Relaxed structures: BaO

Hydrostatic pressure was applied to BaO. The atoms and the lattice relaxed at each pressure.

BaO (Fm-3m), at 1.5 GPa, relaxed in PBEsol (VASP):
{"group": "Fm-3m", "cell": {"a": 5.456}, "sites": [["Ba", "4a", 0, 0, 0], ["O", "4b", 0, 0, 0.5]]}

BaO (Fm-3m), at 1.5 GPa, relaxed in LDA (Quantum ESPRESSO):
{"group": "Fm-3m", "cell": {"a": 5.428}, "sites": [["Ba", "4a", 0, 0, 0], ["O", "4b", 0, 0, 0.5]]}

BaO (Fm-3m), at 1.5 GPa, relaxed in r2SCAN (VASP):
{"group": "Fm-3m", "cell": {"a": 5.507}, "sites": [["Ba", "4a", 0, 0, 0], ["O", "4b", 0, 0, 0.5]]}

BaO (Fm-3m), at 3 GPa, relaxed in PBEsol (VASP):
{"group": "Fm-3m", "cell": {"a": 5.424}, "sites": [["Ba", "4a", 0, 0, 0], ["O", "4b", 0, 0, 0.5]]}

BaO (Fm-3m), at 3 GPa, relaxed in LDA (Quantum ESPRESSO):
{"group": "Fm-3m", "cell": {"a": 5.4}, "sites": [["Ba", "4a", 0, 0, 0], ["O", "4b", 0, 0, 0.5]]}

BaO (Fm-3m), at 3 GPa, relaxed in r2SCAN (VASP):
{"group": "Fm-3m", "cell": {"a": 5.476}, "sites": [["Ba", "4a", 0, 0, 0], ["O", "4b", 0, 0, 0.5]]}

BaO (Fm-3m), at 6 GPa, relaxed in PBEsol (VASP):
{"group": "Fm-3m", "cell": {"a": 5.37}, "sites": [["Ba", "4a", 0, 0, 0], ["O", "4b", 0, 0, 0.5]]}

BaO (Fm-3m), at 6 GPa, relaxed in LDA (Quantum ESPRESSO):
{"group": "Fm-3m", "cell": {"a": 5.349}, "sites": [["Ba", "4a", 0, 0, 0], ["O", "4b", 0, 0, 0.5]]}

BaO (Fm-3m), at 6 GPa, relaxed in r2SCAN (VASP):
{"group": "Fm-3m", "cell": {"a": 5.419}, "sites": [["Ba", "4a", 0, 0, 0], ["O", "4b", 0, 0, 0.5]]}
